Relaxed structures: Pu4As3P

In Pu4As3P, every Pu atom was replaced by Sc, Y or Sn. Each began in the structure of Pu4As3P, and the atoms and the lattice relaxed within its symmetry.

Pu4As3P (Pm-3m), spin-polarized, relaxed in rev-vdW-DF2 (VASP):
{"group": "Pm-3m", "cell": {"a": 5.761}, "sites": [["As", "3d", 0, 0, 0.5], ["P", "1b", 0.5, 0.5, 0.5], ["Pu", "1a", 0, 0, 0], ["Pu", "3c", 0, 0.5, 0.5]]}

Pu4As3P (Pm-3m), spin-polarized, relaxed in r2SCAN (VASP):
{"group": "Pm-3m", "cell": {"a": 5.848}, "sites": [["As", "3d", 0, 0, 0.5], ["P", "1b", 0.5, 0.5, 0.5], ["Pu", "1a", 0, 0, 0], ["Pu", "3c", 0, 0.5, 0.5]]}

Pu4As3P (Pm-3m), spin-polarized, relaxed in TM (VASP):
{"group": "Pm-3m", "cell": {"a": 5.739}, "sites": [["As", "3d", 0, 0, 0.5], ["P", "1b", 0.5, 0.5, 0.5], ["Pu", "1a", 0, 0, 0], ["Pu", "3c", 0, 0.5, 0.5]]}

Sc4As3P (Pm-3m), relaxed in rev-vdW-DF2 (VASP):
{"group": "Pm-3m", "cell": {"a": 5.415}, "sites": [["As", "3d", 0, 0, 0.5], ["P", "1b", 0.5, 0.5, 0.5], ["Sc", "1a", 0, 0, 0], ["Sc", "3c", 0, 0.5, 0.5]]}

Sc4As3P (Pm-3m), relaxed in TM (VASP):
{"group": "Pm-3m", "cell": {"a": 5.406}, "sites": [["As", "3d", 0, 0, 0.5], ["P", "1b", 0.5, 0.5, 0.5], ["Sc", "1a", 0, 0, 0], ["Sc", "3c", 0, 0.5, 0.5]]}

Y4As3P (Pm-3m), relaxed in rev-vdW-DF2 (VASP):
{"group": "Pm-3m", "cell": {"a": 5.754}, "sites": [["As", "3d", 0, 0, 0.5], ["P", "1b", 0.5, 0.5, 0.5], ["Y", "1a", 0, 0, 0], ["Y", "3c", 0, 0.5, 0.5]]}

Y4As3P (Pm-3m), relaxed in r2SCAN (VASP):
{"group": "Pm-3m", "cell": {"a": 5.789}, "sites": [["As", "3d", 0, 0, 0.5], ["P", "1b", 0.5, 0.5, 0.5], ["Y", "1a", 0, 0, 0], ["Y", "3c", 0, 0.5, 0.5]]}

Y4As3P (Pm-3m), relaxed in TM (VASP):
{"group": "Pm-3m", "cell": {"a": 5.744}, "sites": [["As", "3d", 0, 0, 0.5], ["P", "1b", 0.5, 0.5, 0.5], ["Y", "1a", 0, 0, 0], ["Y", "3c", 0, 0.5, 0.5]]}

Sn4As3P (Pm-3m), relaxed in rev-vdW-DF2 (VASP):
{"group": "Pm-3m", "cell": {"a": 5.737}, "sites": [["As", "3d", 0, 0, 0.5], ["P", "1b", 0.5, 0.5, 0.5], ["Sn", "1a", 0, 0, 0], ["Sn", "3c", 0, 0.5, 0.5]]}

Sn4As3P (Pm-3m), relaxed in r2SCAN (VASP):
{"group": "Pm-3m", "cell": {"a": 5.707}, "sites": [["As", "3d", 0, 0, 0.5], ["P", "1b", 0.5, 0.5, 0.5], ["Sn", "1a", 0, 0, 0], ["Sn", "3c", 0, 0.5, 0.5]]}

Sn4As3P (Pm-3m), relaxed in TM (VASP):
{"group": "Pm-3m", "cell": {"a": 5.645}, "sites": [["As", "3d", 0, 0, 0.5], ["P", "1b", 0.5, 0.5, 0.5], ["Sn", "1a", 0, 0, 0], ["Sn", "3c", 0, 0.5, 0.5]]}

Y4As3P (Pm-3m), held on the lattice of Pu4As3P, relaxed in PBEsol (our DFT code):
{"group": "Pm-3m", "cell": {"a": 5.718}, "sites": [["As", "3d", 0, 0, 0.5], ["P", "1b", 0.5, 0.5, 0.5], ["Y", "1a", 0, 0, 0], ["Y", "3c", 0, 0.5, 0.5]]}

Y4As3P (Pm-3m), held on the lattice of Pu4As3P, relaxed in rev-vdW-DF2 (VASP):
{"group": "Pm-3m", "cell": {"a": 5.762}, "sites": [["As", "3d", 0, 0, 0.5], ["P", "1b", 0.5, 0.5, 0.5], ["Y", "1a", 0, 0, 0], ["Y", "3c", 0, 0.5, 0.5]]}

Y4As3P (Pm-3m), held on the lattice of Pu4As3P, relaxed in r2SCAN (VASP):
{"group": "Pm-3m", "cell": {"a": 5.835}, "sites": [["As", "3d", 0, 0, 0.5], ["P", "1b", 0.5, 0.5, 0.5], ["Y", "1a", 0, 0, 0], ["Y", "3c", 0, 0.5, 0.5]]}

Y4As3P (Pm-3m), held on the lattice of Pu4As3P, relaxed in TM (VASP):
{"group": "Pm-3m", "cell": {"a": 5.739}, "sites": [["As", "3d", 0, 0, 0.5], ["P", "1b", 0.5, 0.5, 0.5], ["Y", "1a", 0, 0, 0], ["Y", "3c", 0, 0.5, 0.5]]}
